Relaxed structures: HfZrTi2O8

A uniaxial stress strained HfZrTi2O8 along [010]. Positive strain is tensile. Indices refer to the conventional cell of the ordered crystal (C222). On the tetragonal axes of the simpler crystal in which Zr and Hf aren't told apart, [010] is of the type <001>. The atoms and the rest of the lattice relaxed, so that the only stress is the imposed one.

HfZrTi2O8 (C222), relaxed in r2SCAN (VASP):
{"group": "C222", "cell": {"a": 5.507, "b": 10.114, "c": 5.507}, "sites": [["Hf", "2c", 0, 0.5, 0.5], ["O", "4g", 0, 0.2142, 0], ["O", "4h", 0, 0.2877, 0.5], ["O", "8l", 0.2491, 0.4451, 0.7483], ["Ti", "4k", 0.25, 0.25, 0.7494], ["Zr", "2a", 0, 0, 0]]}

HfZrTi2O8 (C222), -3% uniaxial strain along [010], relaxed in r2SCAN (VASP):
{"group": "C222", "cell": {"a": 5.557, "b": 9.811, "c": 5.557}, "sites": [["Hf", "2c", 0, 0.5, 0.5], ["O", "4g", 0, 0.218, 0], ["O", "4h", 0, 0.2839, 0.5], ["O", "8l", 0.249, 0.4487, 0.7482], ["Ti", "4k", 0.25, 0.25, 0.7493], ["Zr", "2a", 0, 0, 0]]}

HfZrTi2O8 (C222), -3% uniaxial strain along [010], relaxed in PBE (VASP):
{"group": "C222", "cell": {"a": 5.588, "b": 9.9, "c": 5.588}, "sites": [["Hf", "2c", 0, 0.5, 0.5], ["O", "4g", 0, 0.2172, 0], ["O", "4h", 0, 0.2844, 0.5], ["O", "8l", 0.2493, 0.4483, 0.7486], ["Ti", "4k", 0.25, 0.25, 0.7495], ["Zr", "2a", 0, 0, 0]]}

HfZrTi2O8 (C222), -1.5% uniaxial strain along [010], relaxed in r2SCAN (VASP):
{"group": "C222", "cell": {"a": 5.532, "b": 9.963, "c": 5.532}, "sites": [["Hf", "2c", 0, 0.5, 0.5], ["O", "4g", 0, 0.216, 0], ["O", "4h", 0, 0.2859, 0.5], ["O", "8l", 0.2491, 0.4468, 0.7482], ["Ti", "4k", 0.25, 0.25, 0.7493], ["Zr", "2a", 0, 0, 0]]}

HfZrTi2O8 (C222), -1.5% uniaxial strain along [010], relaxed in PBE (VASP):
{"group": "C222", "cell": {"a": 5.563, "b": 10.053, "c": 5.563}, "sites": [["Hf", "2c", 0, 0.5, 0.5], ["O", "4g", 0, 0.2152, 0], ["O", "4h", 0, 0.2864, 0.5], ["O", "8l", 0.2493, 0.4465, 0.7487], ["Ti", "4k", 0.25, 0.25, 0.7496], ["Zr", "2a", 0, 0, 0]]}

HfZrTi2O8 (C222), +1.5% uniaxial strain along [010], relaxed in r2SCAN (VASP):
{"group": "C222", "cell": {"a": 5.481, "b": 10.266, "c": 5.481}, "sites": [["Hf", "2c", 0, 0.5, 0.5], ["O", "4g", 0, 0.2124, 0], ["O", "4h", 0, 0.2895, 0.5], ["O", "8l", 0.2491, 0.4435, 0.7483], ["Ti", "4k", 0.25, 0.25, 0.7495], ["Zr", "2a", 0, 0, 0]]}

HfZrTi2O8 (C222), +1.5% uniaxial strain along [010], relaxed in PBE (VASP):
{"group": "C222", "cell": {"a": 5.511, "b": 10.359, "c": 5.511}, "sites": [["Hf", "2c", 0, 0.5, 0.5], ["O", "4g", 0, 0.2118, 0], ["O", "4h", 0, 0.29, 0.5], ["O", "8l", 0.2494, 0.4432, 0.7487], ["Ti", "4k", 0.25, 0.25, 0.7497], ["Zr", "2a", 0, 0, 0]]}

HfZrTi2O8 (C222), +3% uniaxial strain along [010], relaxed in r2SCAN (VASP):
{"group": "C222", "cell": {"a": 5.455, "b": 10.418, "c": 5.456}, "sites": [["Hf", "2c", 0, 0.5, 0.5], ["O", "4g", 0, 0.2108, 0], ["O", "4h", 0, 0.2911, 0.5], ["O", "8l", 0.2491, 0.442, 0.7483], ["Ti", "4k", 0.25, 0.25, 0.7495], ["Zr", "2a", 0, 0, 0]]}

HfZrTi2O8 (C222), +3% uniaxial strain along [010], relaxed in PBE (VASP):
{"group": "C222", "cell": {"a": 5.484, "b": 10.512, "c": 5.485}, "sites": [["Hf", "2c", 0, 0.5, 0.5], ["O", "4g", 0, 0.2102, 0], ["O", "4h", 0, 0.2916, 0.5], ["O", "8l", 0.2494, 0.4418, 0.7487], ["Ti", "4k", 0.25, 0.25, 0.7498], ["Zr", "2a", 0, 0, 0]]}

HfZrTi2O8 (C222), +3% uniaxial strain along [010], other dimensions held, relaxed in r2SCAN (VASP):
{"group": "C222", "cell": {"a": 5.507, "b": 10.418, "c": 5.507}, "sites": [["Hf", "2c", 0, 0.5, 0.5], ["O", "4g", 0, 0.2107, 0], ["O", "4h", 0, 0.2911, 0.5], ["O", "8l", 0.249, 0.4424, 0.7483], ["Ti", "4k", 0.25, 0.25, 0.7495], ["Zr", "2a", 0, 0, 0]]}

HfZrTi2O8 (C222), +3% uniaxial strain along [010], other dimensions held, relaxed in PBE (VASP):
{"group": "C222", "cell": {"a": 5.537, "b": 10.512, "c": 5.537}, "sites": [["Hf", "2c", 0, 0.5, 0.5], ["O", "4g", 0, 0.2101, 0], ["O", "4h", 0, 0.2917, 0.5], ["O", "8l", 0.2493, 0.4422, 0.7487], ["Ti", "4k", 0.25, 0.25, 0.7497], ["Zr", "2a", 0, 0, 0]]}
